Relaxed structures: ZrTi2MoN2

In ZrTi2MoN2, one N atom in 8 (next to 4 Ti and 2 Zr) was replaced by B, C or O. All runs used one cell of 24 atoms, in which the atoms and the lattice relaxed.

ZrTi2MoN2 (P2/m), relaxed in r2SCAN:
{"group": "P2/m", "cell": {"a": 4.871, "b": 3.037, "c": 10.544, "beta": 93.53}, "sites": [["Mo", "2m", 0.2367, 0, 0.3357], ["N", "1a", 0, 0, 0], ["N", "1c", 0, 0, 0.5], ["N", "2n", 0.4805, 0.5, 0.2574], ["Ti", "2n", 0.2262, 0.5, 0.0875], ["Ti", "2n", 0.2555, 0.5, 0.5772], ["Zr", "2m", 0.2638, 0, 0.8338]]}

ZrTi2MoN2 (P2/m), relaxed in PBEsol:
{"group": "P2/m", "cell": {"a": 4.84, "b": 3.019, "c": 10.445, "beta": 93.33}, "sites": [["Mo", "2m", 0.2375, 0, 0.3363], ["N", "1a", 0, 0, 0], ["N", "1c", 0, 0, 0.5], ["N", "2n", 0.4781, 0.5, 0.258], ["Ti", "2n", 0.2247, 0.5, 0.0881], ["Ti", "2n", 0.2553, 0.5, 0.5773], ["Zr", "2m", 0.2672, 0, 0.8342]]}

ZrTi2MoN2 (P2/m), relaxed in HSE06:
{"group": "P2/m", "cell": {"a": 4.855, "b": 2.999, "c": 10.524, "beta": 93.6}, "sites": [["Mo", "2m", 0.2346, 0, 0.3345], ["N", "1a", 0, 0, 0], ["N", "1c", 0, 0, 0.5], ["N", "2n", 0.4807, 0.5, 0.2569], ["Ti", "2n", 0.2265, 0.5, 0.0865], ["Ti", "2n", 0.2562, 0.5, 0.5774], ["Zr", "2m", 0.2633, 0, 0.8334]]}

ZrTi2MoN2 (P2/m), relaxed in HSEsol:
{"group": "P2/m", "cell": {"a": 4.827, "b": 2.979, "c": 10.463, "beta": 93.63}, "sites": [["Mo", "2m", 0.2341, 0, 0.3345], ["N", "1a", 0, 0, 0], ["N", "1c", 0, 0, 0.5], ["N", "2n", 0.48, 0.5, 0.2571], ["Ti", "2n", 0.2265, 0.5, 0.0865], ["Ti", "2n", 0.2566, 0.5, 0.5773], ["Zr", "2m", 0.2637, 0, 0.8335]]}

B substituting for N (next to 4 Ti and 2 Zr) in ZrTi2MoN2 (P2/m), 1 in 8, relaxed in r2SCAN:
{"group": "C2/m", "cell": {"a": 9.792, "b": 6.155, "c": 11.354, "beta": 112.06}, "sites": [["B", "2a", 0, 0, 0], ["Mo", "4i", 0.0492, 0.5, 0.338], ["Mo", "4i", 0.0501, 0, 0.3387], ["N", "2b", 0, 0.5, 0], ["N", "4i", 0.2498, 0.5, 0.4997], ["N", "8j", 0.1098, 0.2461, 0.7408], ["Ti", "8j", 0.0682, 0.2608, 0.9094], ["Ti", "8j", 0.162, 0.2496, 0.5773], ["Zr", "4i", 0.2183, 0.5, 0.165], ["Zr", "4i", 0.2223, 0, 0.1708]]}

B substituting for N (next to 4 Ti and 2 Zr) in ZrTi2MoN2 (P2/m), 1 in 8, relaxed in PBEsol:
{"group": "C2/m", "cell": {"a": 9.752, "b": 6.129, "c": 11.261, "beta": 112.54}, "sites": [["B", "2a", 0, 0, 0], ["Mo", "4i", 0.0485, 0.5, 0.3393], ["Mo", "4i", 0.0498, 0, 0.3393], ["N", "2b", 0, 0.5, 0], ["N", "4i", 0.2498, 0.5, 0.4998], ["N", "8j", 0.1081, 0.2464, 0.7399], ["Ti", "8j", 0.0661, 0.261, 0.908], ["Ti", "8j", 0.1627, 0.2494, 0.5776], ["Zr", "4i", 0.2201, 0.5, 0.1641], ["Zr", "4i", 0.2241, 0, 0.1701]]}

B substituting for N (next to 4 Ti and 2 Zr) in ZrTi2MoN2 (P2/m), 1 in 8, relaxed in HSE06:
{"group": "C2/m", "cell": {"a": 9.743, "b": 6.058, "c": 11.367, "beta": 111.71}, "sites": [["B", "2a", 0, 0, 0], ["Mo", "4i", 0.0499, 0, 0.3367], ["Mo", "4i", 0.0499, 0.5, 0.3351], ["N", "2b", 0, 0.5, 0], ["N", "4i", 0.2497, 0.5, 0.4999], ["N", "8j", 0.1111, 0.2465, 0.7415], ["Ti", "8j", 0.0709, 0.26, 0.9112], ["Ti", "8j", 0.162, 0.2496, 0.5772], ["Zr", "4i", 0.2168, 0.5, 0.1666], ["Zr", "4i", 0.2207, 0, 0.1721]]}

B substituting for N (next to 4 Ti and 2 Zr) in ZrTi2MoN2 (P2/m), 1 in 8, relaxed in HSEsol:
{"group": "C2/m", "cell": {"a": 9.678, "b": 6.026, "c": 11.288, "beta": 111.71}, "sites": [["B", "2a", 0, 0, 0], ["Mo", "4i", 0.0499, 0.5, 0.3357], ["Mo", "4i", 0.0501, 0, 0.337], ["N", "2b", 0, 0.5, 0], ["N", "4i", 0.2497, 0.5, 0.4999], ["N", "8j", 0.1104, 0.2466, 0.7411], ["Ti", "8j", 0.0707, 0.2603, 0.9109], ["Ti", "8j", 0.1618, 0.2495, 0.5772], ["Zr", "4i", 0.217, 0.5, 0.1663], ["Zr", "4i", 0.2211, 0, 0.172]]}

C substituting for N (next to 4 Ti and 2 Zr) in ZrTi2MoN2 (P2/m), 1 in 8, relaxed in r2SCAN:
{"group": "C2/m", "cell": {"a": 9.753, "b": 6.093, "c": 11.368, "beta": 111.86}, "sites": [["C", "2a", 0, 0, 0], ["Mo", "4i", 0.0492, 0.5, 0.3364], ["Mo", "4i", 0.0495, 0, 0.3369], ["N", "2b", 0, 0.5, 0], ["N", "4i", 0.2498, 0.5, 0.4999], ["N", "8j", 0.1111, 0.2485, 0.7419], ["Ti", "8j", 0.0694, 0.2526, 0.9119], ["Ti", "8j", 0.1616, 0.2498, 0.5772], ["Zr", "4i", 0.216, 0.5, 0.1664], ["Zr", "4i", 0.2173, 0, 0.1678]]}

C substituting for N (next to 4 Ti and 2 Zr) in ZrTi2MoN2 (P2/m), 1 in 8, relaxed in PBEsol:
{"group": "C2/m", "cell": {"a": 9.698, "b": 6.062, "c": 11.28, "beta": 112.18}, "sites": [["C", "2a", 0, 0, 0], ["Mo", "4i", 0.049, 0.5, 0.3374], ["Mo", "4i", 0.0494, 0, 0.3376], ["N", "2b", 0, 0.5, 0], ["N", "4i", 0.2498, 0.5, 0.4999], ["N", "8j", 0.1095, 0.2486, 0.7413], ["Ti", "8j", 0.0683, 0.2528, 0.9112], ["Ti", "8j", 0.1618, 0.2497, 0.5773], ["Zr", "4i", 0.2174, 0.5, 0.1659], ["Zr", "4i", 0.2188, 0, 0.1672]]}

C substituting for N (next to 4 Ti and 2 Zr) in ZrTi2MoN2 (P2/m), 1 in 8, relaxed in HSE06:
{"group": "C2/m", "cell": {"a": 9.727, "b": 6.017, "c": 11.358, "beta": 111.79}, "sites": [["C", "2a", 0, 0, 0], ["Mo", "4i", 0.0498, 0.5, 0.3345], ["Mo", "4i", 0.05, 0, 0.3348], ["N", "2b", 0, 0.5, 0], ["N", "4i", 0.2498, 0.5, 0.5], ["N", "8j", 0.1115, 0.2486, 0.7425], ["Ti", "8j", 0.0702, 0.2525, 0.9131], ["Ti", "8j", 0.161, 0.2497, 0.5771], ["Zr", "4i", 0.2162, 0.5, 0.1673], ["Zr", "4i", 0.2173, 0, 0.1683]]}

C substituting for N (next to 4 Ti and 2 Zr) in ZrTi2MoN2 (P2/m), 1 in 8, relaxed in HSEsol:
{"group": "C2/m", "cell": {"a": 9.662, "b": 5.974, "c": 11.289, "beta": 111.76}, "sites": [["C", "2a", 0, 0, 0], ["Mo", "4i", 0.0499, 0.5, 0.3345], ["Mo", "4i", 0.05, 0, 0.3352], ["N", "2b", 0, 0.5, 0], ["N", "4i", 0.2498, 0.5, 0.4998], ["N", "8j", 0.1111, 0.2486, 0.7423], ["Ti", "8j", 0.0704, 0.2525, 0.9131], ["Ti", "8j", 0.1609, 0.2498, 0.5771], ["Zr", "4i", 0.2161, 0.5, 0.1673], ["Zr", "4i", 0.2174, 0, 0.1685]]}

O substituting for N (next to 4 Ti and 2 Zr) in ZrTi2MoN2 (P2/m), 1 in 8, relaxed in r2SCAN:
{"group": "C2/m", "cell": {"a": 9.733, "b": 6.07, "c": 11.338, "beta": 111.88}, "sites": [["Mo", "4i", 0.0493, 0.5, 0.8347], ["Mo", "4i", 0.0495, 0, 0.835], ["N", "2c", 0, 0, 0.5], ["N", "4i", 0.2498, 0.5, 0.0001], ["N", "8j", 0.112, 0.2493, 0.2424], ["O", "2d", 0, 0.5, 0.5], ["Ti", "8j", 0.0712, 0.247, 0.4121], ["Ti", "8j", 0.16, 0.2497, 0.0766], ["Zr", "4i", 0.2144, 0, 0.6671], ["Zr", "4i", 0.2146, 0.5, 0.668]]}

O substituting for N (next to 4 Ti and 2 Zr) in ZrTi2MoN2 (P2/m), 1 in 8, relaxed in PBEsol:
{"group": "C2/m", "cell": {"a": 9.675, "b": 6.035, "c": 11.252, "beta": 112.12}, "sites": [["Mo", "4i", 0.0492, 0.5, 0.8352], ["Mo", "4i", 0.0495, 0, 0.8355], ["N", "2c", 0, 0, 0.5], ["N", "4i", 0.2497, 0.5, 0.9999], ["N", "8j", 0.1104, 0.2493, 0.2419], ["O", "2d", 0, 0.5, 0.5], ["Ti", "8j", 0.0699, 0.2474, 0.4117], ["Ti", "8j", 0.1602, 0.2498, 0.0768], ["Zr", "4i", 0.2159, 0, 0.6667], ["Zr", "4i", 0.2162, 0.5, 0.6675]]}

O substituting for N (next to 4 Ti and 2 Zr) in ZrTi2MoN2 (P2/m), 1 in 8, relaxed in HSE06:
{"group": "C2/m", "cell": {"a": 9.678, "b": 6.035, "c": 11.279, "beta": 111.81}, "sites": [["Mo", "4i", 0.0493, 0.5, 0.8343], ["Mo", "4i", 0.0498, 0, 0.8346], ["N", "2c", 0, 0, 0.5], ["N", "4i", 0.2496, 0.5, 0.9998], ["N", "8j", 0.1118, 0.2491, 0.2428], ["O", "2d", 0, 0.5, 0.5], ["Ti", "8j", 0.0708, 0.2466, 0.4126], ["Ti", "8j", 0.1597, 0.2497, 0.0771], ["Zr", "4i", 0.2147, 0, 0.6674], ["Zr", "4i", 0.2148, 0.5, 0.668]]}

O substituting for N (next to 4 Ti and 2 Zr) in ZrTi2MoN2 (P2/m), 1 in 8, relaxed in HSEsol:
{"group": "C2/m", "cell": {"a": 9.624, "b": 5.992, "c": 11.21, "beta": 111.83}, "sites": [["Mo", "4i", 0.0494, 0.5, 0.8346], ["Mo", "4i", 0.0499, 0, 0.8346], ["N", "2c", 0, 0, 0.5], ["N", "4i", 0.2497, 0.5, 0.9999], ["N", "8j", 0.1114, 0.2492, 0.2428], ["O", "2d", 0, 0.5, 0.5], ["Ti", "8j", 0.071, 0.2472, 0.4127], ["Ti", "8j", 0.1596, 0.2497, 0.0769], ["Zr", "4i", 0.2147, 0.5, 0.6682], ["Zr", "4i", 0.2148, 0, 0.6673]]}
